Relaxed structures: Ga4NPAs2

In Ga4NPAs2, every Ga atom was replaced by Al or In. Each began in the structure of Ga4NPAs2, and the atoms and the lattice relaxed within its symmetry.

Ga4NPAs2 (Amm2), relaxed in HISS:
{"group": "Amm2", "cell": {"a": 3.75, "b": 7.504, "c": 10.6}, "sites": [["As", "4d", 0, 0.2499, 0.6258], ["Ga", "2a", 0, 0, 0.4771], ["Ga", "2a", 0, 0, 0.995], ["Ga", "4e", 0.5, 0.2225, 0.2656], ["N", "2b", 0.5, 0, 0.373], ["P", "2b", 0.5, 0, 0.8721]]}

Al4NPAs2 (Amm2), relaxed in PBEsol:
{"group": "Amm2", "cell": {"a": 3.734, "b": 7.526, "c": 10.537}, "sites": [["Al", "2a", 0, 0, 0.4707], ["Al", "2a", 0, 0, 0.9967], ["Al", "4e", 0.5, 0.2172, 0.2687], ["As", "4d", 0, 0.245, 0.6264], ["N", "2b", 0.5, 0, 0.3733], ["P", "2b", 0.5, 0, 0.8691]]}

Al4NPAs2 (Amm2), relaxed in HISS:
{"group": "Amm2", "cell": {"a": 3.729, "b": 7.486, "c": 10.522}, "sites": [["Al", "2a", 0, 0, 0.4735], ["Al", "2a", 0, 0, 0.9958], ["Al", "4e", 0.5, 0.2177, 0.2678], ["As", "4d", 0, 0.247, 0.6264], ["N", "2b", 0.5, 0, 0.3722], ["P", "2b", 0.5, 0, 0.8701]]}

Al4NPAs2 (Amm2), relaxed in HSE06:
{"group": "Amm2", "cell": {"a": 3.744, "b": 7.517, "c": 10.556}, "sites": [["Al", "2a", 0, 0, 0.4729], ["Al", "2a", 0, 0, 0.9957], ["Al", "4e", 0.5, 0.2175, 0.268], ["As", "4d", 0, 0.2468, 0.6265], ["N", "2b", 0.5, 0, 0.3726], ["P", "2b", 0.5, 0, 0.8698]]}

In4NPAs2 (Amm2), relaxed in PBEsol:
{"group": "Amm2", "cell": {"a": 4.056, "b": 8.155, "c": 11.55}, "sites": [["As", "4d", 0, 0.2441, 0.6256], ["In", "2a", 0, 0, 0.4732], ["In", "2a", 0, 0, 0.9986], ["In", "4e", 0.5, 0.2252, 0.2652], ["N", "2b", 0.5, 0, 0.3739], ["P", "2b", 0.5, 0, 0.8726]]}

In4NPAs2 (Amm2), relaxed in HISS:
{"group": "Amm2", "cell": {"a": 4.046, "b": 8.124, "c": 11.471}, "sites": [["As", "4d", 0, 0.2467, 0.6256], ["In", "2a", 0, 0, 0.4761], ["In", "2a", 0, 0, 0.9969], ["In", "4e", 0.5, 0.225, 0.2649], ["N", "2b", 0.5, 0, 0.374], ["P", "2b", 0.5, 0, 0.872]]}

In4NPAs2 (Amm2), relaxed in HSE06:
{"group": "Amm2", "cell": {"a": 4.074, "b": 8.182, "c": 11.562}, "sites": [["As", "4d", 0, 0.2465, 0.6257], ["In", "2a", 0, 0, 0.4756], ["In", "2a", 0, 0, 0.997], ["In", "4e", 0.5, 0.2248, 0.265], ["N", "2b", 0.5, 0, 0.3741], ["P", "2b", 0.5, 0, 0.872]]}

Al4NPAs2 (Amm2), held on the lattice of Ga4NPAs2, relaxed in r2SCAN:
{"group": "Amm2", "cell": {"a": 3.773, "b": 7.545, "c": 10.666}, "sites": [["Al", "2a", 0, 0, 0.4736], ["Al", "2a", 0, 0, 0.996], ["Al", "4e", 0.5, 0.2182, 0.2674], ["As", "4d", 0, 0.2472, 0.6266], ["N", "2b", 0.5, 0, 0.3715], ["P", "2b", 0.5, 0, 0.8709]]}

Al4NPAs2 (Amm2), held on the lattice of Ga4NPAs2, relaxed in PBEsol:
{"group": "Amm2", "cell": {"a": 3.761, "b": 7.536, "c": 10.654}, "sites": [["Al", "2a", 0, 0, 0.471], ["Al", "2a", 0, 0, 0.9967], ["Al", "4e", 0.5, 0.2175, 0.2682], ["As", "4d", 0, 0.2454, 0.6266], ["N", "2b", 0.5, 0, 0.3725], ["P", "2b", 0.5, 0, 0.8702]]}

Al4NPAs2 (Amm2), held on the lattice of Ga4NPAs2, relaxed in HISS:
{"group": "Amm2", "cell": {"a": 3.749, "b": 7.505, "c": 10.6}, "sites": [["Al", "2a", 0, 0, 0.4738], ["Al", "2a", 0, 0, 0.9958], ["Al", "4e", 0.5, 0.2178, 0.2676], ["As", "4d", 0, 0.2474, 0.6265], ["N", "2b", 0.5, 0, 0.3716], ["P", "2b", 0.5, 0, 0.8707]]}

Al4NPAs2 (Amm2), held on the lattice of Ga4NPAs2, relaxed in HSE06:
{"group": "Amm2", "cell": {"a": 3.778, "b": 7.56, "c": 10.68}, "sites": [["Al", "2a", 0, 0, 0.4735], ["Al", "2a", 0, 0, 0.9956], ["Al", "4e", 0.5, 0.2176, 0.2677], ["As", "4d", 0, 0.2476, 0.6266], ["N", "2b", 0.5, 0, 0.3717], ["P", "2b", 0.5, 0, 0.8706]]}
